Relaxed structures: YSc2N3

One point defect at a time was put into YSc2N3: N vacancy (site 3 of 4); Y vacancy. The perfect cell has 24 atoms. Its lattice was held, and the atoms relaxed.

A neutral N vacancy (site 3 of 4) in YSc2N3 (P2/m), 24-atom cell, relaxed in PBEsol (Quantum ESPRESSO):
23
Lattice="-5.6433 -3.2601 0.0041 5.6433 -3.2601 -0.0041 -0.0057 3.2601 7.9791" pbc="T T T"
Sc 2.839 -3.26 0.012
N 4.66 -3.26 1.289
N -3.71 -1.632 1.261
N 1.934 -1.628 1.257
Y 0.944 -3.26 2.641
Y 0.944 0 2.621
Sc 3.71 -1.704 2.69
Sc -1.933 -1.556 2.694
N -0.021 -4.884 3.977
N 2.814 -3.26 3.95
N -0.021 -1.637 3.977
N 2.809 0 4
Y -0.963 -3.26 5.325
Sc 1.888 -1.601 5.35
Sc -3.756 -1.659 5.354
Y -0.945 0 5.377
N -1.92 -1.619 6.739
N -4.659 0 6.716
N 0.984 0 6.686
N -1.92 1.619 6.739
Sc 0.049 -1.697 7.922
Sc -2.863 0 7.942
Sc 0.049 1.697 7.922

A neutral Y vacancy in YSc2N3 (P2/m), 24-atom cell, spin-polarized, relaxed in PBEsol (Quantum ESPRESSO):
23
Lattice="-5.6433 -3.2601 0.0041 5.6433 -3.2601 -0.0041 -0.0057 3.2601 7.9791" pbc="T T T"
Sc -2.814 -3.26 0.026
N 4.678 -3.26 1.229
N 1.93 -4.865 1.264
N -1.002 -3.26 1.343
N 1.93 -1.655 1.264
Y 0.952 0 2.589
Y 0.907 -3.26 2.686
Sc -1.87 -1.663 2.691
Sc 3.773 -1.597 2.687
N -2.853 -3.26 3.935
N 0.003 -1.543 3.905
N 0.003 1.543 3.905
N -2.836 0 4.028
Y -0.946 0 5.346
Sc -3.727 -1.63 5.383
Sc 1.916 -1.63 5.379
N -4.606 0 6.741
N 0.991 0 6.659
N -1.977 -1.564 6.798
N -1.977 1.564 6.798
Sc -0.042 -1.681 7.896
Sc 2.848 0 7.938
Sc -0.042 1.681 7.896
